Computed properties of Nb2V2Pt (P2/m)

Nb2V2Pt was built from V4Pt (R-3m) by making a 1 + 1 superlattice of V and Nb (11-20) planes ({110} on the underlying cubic axes).

How was it computed?
VASP relaxed the cell in r2SCAN, with PBE PAW potentials (V_sv, Nb_sv, Pt), a 500 eV cutoff, Gaussian smearing of 0.1 eV. A copy was also relaxed with PBEsol (GPAW) and the machine-learned potential PET-MAD-S 1.6.

Computing times, on virtual CPUs of a shared Intel Xeon server
Method | k-points | One run
r2SCAN (VASP) | 7×6×5 | not given
r2SCAN (GPAW) | 7×6×5 | 5.3 min on 8 CPUs
PBEsol (GPAW) | 7×6×5 | 2.2 min on 8 CPUs
OFR2 (VASP) | 7×6×5 | not given
MS2 (GPAW) | 7×6×5 | 4.5 min on 8 CPUs
PET-MAD-S 1.6 | n/a | under 1 s on 1 CPU
One run is the wall time to compute the 10-atom cell from scratch, at fixed geometry with those k-points, plus any analysis of its bands, orbitals and charges, which differs between methods.

The density of states is a broadened average over interpolated bands, and can be 20% or more from the value at the Fermi level itself.

Where are the atoms?
data_Nb2V2Pt
_symmetry_space_group_name_H-M 'P2/m'
_symmetry_Int_Tables_number 10
_cell_length_a 5.229
_cell_length_b 4.4
_cell_length_c 6.88
_cell_angle_alpha 90
_cell_angle_beta 101.47
_cell_angle_gamma 90
loop_
_atom_site_label
_atom_site_fract_x
_atom_site_fract_y
_atom_site_fract_z
Nb1 0.5947 0 0.1979
V1 0.1052 0.5 0.7089
Nb2 0.1873 0 0.3997
V2 0.3072 0.5 0.0913
Pt1 0 0 0
Pt2 0.5 0.5 0.5

What is known of its stability?
At 0 K, PET-MAD-S 1.6 finds no imaginary vibration in a supercell of 80 atoms.

What does the calculation predict?
Property | r2SCAN | PBEsol | PET-MAD-S 1.6
Formation energy (eV/atom) | −0.209 | −0.178 | −0.200
Volume per atom (Å³) | 15.51 | 15.19 | 15.60
Bulk modulus (GPa) | n/a | n/a | 168
Density of states within 0.4 eV of E_F (states/eV per atom) | 1.09 | 1.15 | n/a

It has no band gap in r2SCAN, and the states at the Fermi level are mainly V d and Nb d.